Relaxed structures: InAl4

One point defect at a time was put into InAl4: In interstitial; N interstitial; B interstitial. The perfect cell has 25 atoms. Its lattice was held, and the atoms relaxed.

A neutral In interstitial in InAl4 (I4/mmm), 25-atom cell, relaxed in PBE (VASP):
26
Lattice="-6.2965 2.0988 0 -2.0988 -6.2965 0 -4.1977 -2.0988 10.6073" pbc="T T T"
In -1.984 -4.36 0.058
In -1.961 -0.209 0.179
In -6.132 -0.666 1.96
Al -6.228 -3.254 2.221
Al -3.754 -4.119 2.405
Al -3.72 0.406 2.448
Al -8.583 -4.254 2.703
Al -2.339 -1.891 2.757
Al -4.507 -2.125 4.293
Al -8.299 -2.093 4.43
Al -4.253 -6.171 4.584
Al -6.373 -4.276 4.638
Al -6.43 0.057 4.652
Al -8.608 -0.047 6.231
Al -6.359 -6.378 6.307
Al -8.52 -4.131 6.35
Al -6.283 -2.134 6.334
Al -4.185 -4.129 6.392
Al -8.48 -6.271 8.103
Al -10.594 -4.372 8.098
Al -6.452 -4.29 8.116
Al -8.243 -2.106 8.127
Al -4.355 -1.973 8.248
In -10.476 -2.21 9.809
In -10.378 -6.524 10.291
In -8.311 -4.337 10.56

A neutral N interstitial in InAl4 (I4/mmm), 25-atom cell, relaxed in PBE (VASP):
26
Lattice="-6.2965 2.0988 0 -2.0988 -6.2965 0 -4.1977 -2.0988 10.6073" pbc="T T T"
In -6.301 -4.196 0.001
Al -6.511 -2.235 2.32
Al -4.093 0.018 2.297
Al -4.235 -4.284 2.383
Al -8.464 -4.221 2.384
Al -2.151 -2.153 2.366
N -5.3 -1.105 3.197
Al -4.228 -6.37 4.319
Al -6.347 -4.255 4.306
Al -4.222 -2.205 4.311
Al -8.469 -2.127 4.325
Al -6.369 0.004 4.311
Al -6.357 -6.349 6.286
Al -8.442 -4.24 6.257
Al -4.247 -4.249 6.256
Al -6.329 -2.146 6.287
Al -8.439 -0.044 6.251
Al -8.447 -6.332 8.197
Al -10.541 -4.238 8.165
Al -6.337 -4.242 8.169
Al -4.228 -2.152 8.199
Al -8.44 -2.141 8.159
In -6.314 -6.293 10.549
In -8.405 -4.197 10.517
In -10.498 -2.101 10.545
In -6.293 -2.104 10.543

A neutral B interstitial in InAl4 (I4/mmm), 25-atom cell, relaxed in PBE (VASP):
{"group": "I4", "cell": {"a": 6.637, "c": 21.215}, "sites": [["Al", "2a", 0, 0, 0.3085], ["Al", "2a", 0, 0, 0.4867], ["Al", "2a", 0, 0, 0.7133], ["Al", "2a", 0, 0, 0.8977], ["Al", "8c", 0.0965, 0.7037, 0.8062], ["Al", "8c", 0.099, 0.7006, 0.3956], ["Al", "8c", 0.1033, 0.6953, 0.9858], ["Al", "8c", 0.1072, 0.689, 0.2142], ["B", "2a", 0, 0, 0.2046], ["In", "2a", 0, 0, 0.0882], ["In", "8c", 0.096, 0.7004, 0.599]]}
